Relaxed structures: Nb2Ru

In Nb2Ru, every Ru atom was replaced by Mn or Co. Each began in the structure of Nb2Ru, and the atoms and the lattice relaxed within its symmetry.

Nb2Mn (P-3m1), relaxed in r2SCAN (VASP):
{"group": "P-3m1", "cell": {"a": 4.434, "c": 5.435}, "sites": [["Mn", "2d", "1/3", "2/3", 0.6644], ["Nb", "1a", 0, 0, 0], ["Nb", "1b", 0, 0, 0.5], ["Nb", "2d", "1/3", "2/3", 0.1779]]}

Nb2Mn (P-3m1), relaxed in PBEsol (VASP):
{"group": "P-3m1", "cell": {"a": 4.395, "c": 5.395}, "sites": [["Mn", "2d", "1/3", "2/3", 0.6649], ["Nb", "1a", 0, 0, 0], ["Nb", "1b", 0, 0, 0.5], ["Nb", "2d", "1/3", "2/3", 0.1772]]}

Nb2Co (P-3m1), spin-polarized, relaxed in r2SCAN (VASP):
{"group": "P-3m1", "cell": {"a": 4.467, "c": 5.449}, "sites": [["Co", "2d", "1/3", "2/3", 0.6621], ["Nb", "1a", 0, 0, 0], ["Nb", "1b", 0, 0, 0.5], ["Nb", "2d", "1/3", "2/3", 0.1751]]}

Nb2Co (P-3m1), held on the lattice of Nb2Ru, spin-polarized, relaxed in r2SCAN (VASP):
{"group": "P-3m1", "cell": {"a": 4.526, "c": 5.533}, "sites": [["Co", "2d", "1/3", "2/3", 0.6622], ["Nb", "1a", 0, 0, 0], ["Nb", "1b", 0, 0, 0.5], ["Nb", "2d", "1/3", "2/3", 0.1753]]}

Nb2Co (P-3m1), held on the lattice of Nb2Ru, spin-polarized, relaxed in PBEsol (VASP):
{"group": "P-3m1", "cell": {"a": 4.492, "c": 5.486}, "sites": [["Co", "2d", "1/3", "2/3", 0.6618], ["Nb", "1a", 0, 0, 0], ["Nb", "1b", 0, 0, 0.5], ["Nb", "2d", "1/3", "2/3", 0.1755]]}
